W5Mo4Co (P4/mmm)

This crystal was derived from Ta5Mo4Co (P4/mmm) by replacing Ta by W.

Method
The geometry is from r2SCAN (our DFT code, 500 eV cutoff) under symmetry constraints. Values from the hybrid HSE06 (our DFT code) and PBEsol (our DFT code) follow a separate relaxation.

Computing times, on virtual CPUs of a shared AMD EPYC server
Method | k-points | One run
r2SCAN (our DFT code) | 9×9×2 | 2.1 min on 1 CPU
PBEsol (our DFT code) | 9×9×2 | 63 s on 1 CPU
mTASK (VASP) | 9×9×2 | not given
r2SCAN+rVV10 (VASP) | 9×9×2 | not given
HSE06 (our DFT code) | 9×9×2 | 60 s on 8 CPUs
PBEsol+DMFT (w2dynamics) | 12×12×2 | not given
One run is the wall time to compute the 10-atom cell from scratch, at fixed geometry with those k-points, plus any analysis of its bands, orbitals and charges, which differs between methods. DMFT's k-points and times are for primitive cells, which can have fewer atoms, and one run covers its bands and all the iterations of its loop.

A machine-learned potential finds that this structure, once disturbed, distorts and gains at least 6 meV per atom. r2SCAN tends to overstate a metal's moments. HSE06 tends to make a metal's bands too wide and its moments too large, so a GGA is often nearer to measurement. Bulk W5Mo4Co was computed with parallel spins. At its relaxed geometry under PBEsol, the lower of two antiparallel starts ends within 15 meV per magnetic atom, so the true order is left open. That test may not hold for r2SCAN, which finds much larger moments.

Structure
{"space_group": "P4/mmm (No. 123)", "abc_angstrom": [3.153, 3.153, 15.424], "angles": [90, 90, 90], "sites": [["Co", "1d", 0.5, 0.5, 0.5], ["Mo", "2h", 0.5, 0.5, 0.1027], ["Mo", "2h", 0.5, 0.5, 0.3077], ["W", "1a", 0, 0, 0], ["W", "2g", 0, 0, 0.2045], ["W", "2g", 0, 0, 0.4068]]}

Properties
Property | r2SCAN | HSE06 | PBEsol
Formation energy (eV/atom) | 0.064 | 0.042 | 0.062
Spin moment per atom (μB) | 0.23 | 0.25 | 0.14
Volume per atom (Å³) | 15.34 | 15.26 | 15.01
Bulk modulus (GPa) | 287 | 296 | 296

It has no band gap in r2SCAN, and the states at the Fermi level are mainly W d and Mo d. It has none in HSE06 either. Local-orbital PBEsol in the program CP2K has no result, as it failed a test of convergence. Dynamical mean-field theory (PBEsol+DMFT in w2dynamics; U = 7.3 eV and J = 0.88 eV on Co d; U = 3.2 eV and J = 0.53 eV on Mo d) describes the paramagnet at 600 K. Such results depend on U and J. The paramagnet is a metal whose quasiparticles are damped, so its mass enhancement is rough. It has a mass enhancement of 1.7 and unscreened d moments of up to 0.8 μB.

Stability
At 0 K, PBEsol finds no imaginary vibration at the zone centre, though the machine-learned potential SevenNet-0 finds a vibration that is very soft or unstable. In r2SCAN it is unstable against its elements.